Pr2MnNiO6 (P21/c)

The starting structure is Materials Project mp-1209751.

Method
VASP relaxed the atoms and the lattice in PBE+U, with PBE PAW potentials (O, Mn_pv, Ni_pv, Pr_3), a 520 eV cutoff, Gaussian smearing of 0.05 eV, U = 3.9 eV on Mn d, U = 6.2 eV on Ni d and 5×4×3 k-points along the computed cell's own vectors. r2SCAN was run once at that geometry, with no U, from the same starting spins. The spins are collinear and spin–orbit coupling is left out, so no moment has an orbital part. An atom's moment is the part within a sphere round it, so the atoms' moments needn't add up to the cell's. In a test, such moments on V to Ni lay typically 0.2 to 0.4 μB from measured ordered moments. In a test, a search of spin orders like the one below ended with antiparallel spins for three in four known antiferromagnets, and with parallel ones for seven in eight ferromagnets.

Computing times, on virtual CPUs of a shared Intel Xeon server
Method | k-points | Work | Runs | Total CPU time
PBE+U (VASP) | 5×4×3 | 1 cell of 20 atoms, relaxed | 8 | 4.7 h
r2SCAN (VASP) | 5×4×3 | 1 cell of 20 atoms, fixed geometry | 1 | 54 min
A total includes any relaxation, mostly from another method's geometry, and further runs for band edges, spin states, other properties or references, whose cells and meshes can differ.

The 4f electrons of Pr are frozen in the core, as in Pr³⁺, so no computed moment includes theirs. By Hund's rules the free ion has 3.2 μB, from spin and orbit together, and a crystal's field can lower that. The PBE+U formation energy is against the pure elements, each relaxed by the same method but with no U on Mn or Ni. It includes the fitted corrections of Wang et al. (2021) that the Materials Project uses: −0.687 eV for each O, −1.668 eV for each Mn and −2.541 eV for each Ni. In a test on known compounds, such values lay typically 0.05 eV per atom from measured enthalpies, and over 0.18 in one case of ten. It doesn't show whether the crystal is stable against other compounds.

Results
Property | Method and value
Net spin moment of the 20-atom cell, without the 4f electrons of Pr | PBE+U gives 10.00 μB, r2SCAN gives 10.00 μB
Formation energy | PBE+U gives −2.776 eV/atom
Volume | PBE+U gives 11.90 Å³ per atom

In PBE+U the state given has parallel spins, and a gap at the computed k-points. Its spins started with sizes of 5 μB on Mn and 1 μB on Ni. The crystal was first relaxed from a start with parallel spins, and two other patterns of signs were then tried at that geometry. The first state is the one given. The nearest other had antiparallel spins that cancel, and lay 29 meV per atom of Mn or Ni above it. An order that wasn't tried may lie lower. The relaxation kept the symmetry of the atoms and their starting spins. Any distortions of under 0.02 Å were then averaged out.

Structure
The crystal is monoclinic (P21/c). Its 20-atom cell in JSON:
{"lattice_angstrom": [[5.4844, 0.0, -0.0024], [0.0, 5.5731, 0.0], [-5.4896, 0.0, 7.7867]], "species": ["O", "O", "O", "O", "O", "O", "O", "O", "O", "O", "O", "O", "Mn", "Mn", "Ni", "Ni", "Pr", "Pr", "Pr", "Pr"], "fractional": [[0.8383, 0.982, 0.7583], [0.1617, 0.018, 0.2417], [0.1617, 0.482, 0.7417], [0.8383, 0.518, 0.2583], [0.7533, 0.2801, 0.956], [0.2467, 0.7199, 0.044], [0.2467, 0.7801, 0.544], [0.7533, 0.2199, 0.456], [0.6784, 0.7958, 0.9578], [0.3216, 0.2042, 0.0422], [0.3216, 0.2958, 0.5422], [0.6784, 0.7042, 0.4578], [0.0, 0.0, 0.0], [0.0, 0.5, 0.5], [0.5, 0.0, 0.5], [0.5, 0.5, 0.0], [0.7389, 0.5466, 0.7495], [0.2611, 0.4534, 0.2505], [0.2611, 0.0466, 0.7505], [0.7389, 0.9534, 0.2495]]}

Spin moments in μB, without the 4f electrons of Pr, in the same order of atoms:
PBE+U: 0.00 0.00 0.00 0.00 −0.01 −0.01 −0.01 −0.01 0.00 0.00 0.00 0.00 3.20 3.20 1.74 1.74 0.01 0.01 0.01 0.01
r2SCAN: 0.04 0.04 0.04 0.04 0.04 0.04 0.04 0.04 0.04 0.04 0.04 0.04 3.02 3.02 1.60 1.60 0.01 0.01 0.01 0.01

Experiment
The measured saturation moment per atom is 0.495 μB at 10 K (Truong et al., 2011; one of 2 reports; it includes the orbital moment). The measured magnetic order is ferromagnetic (Truong et al., 2011).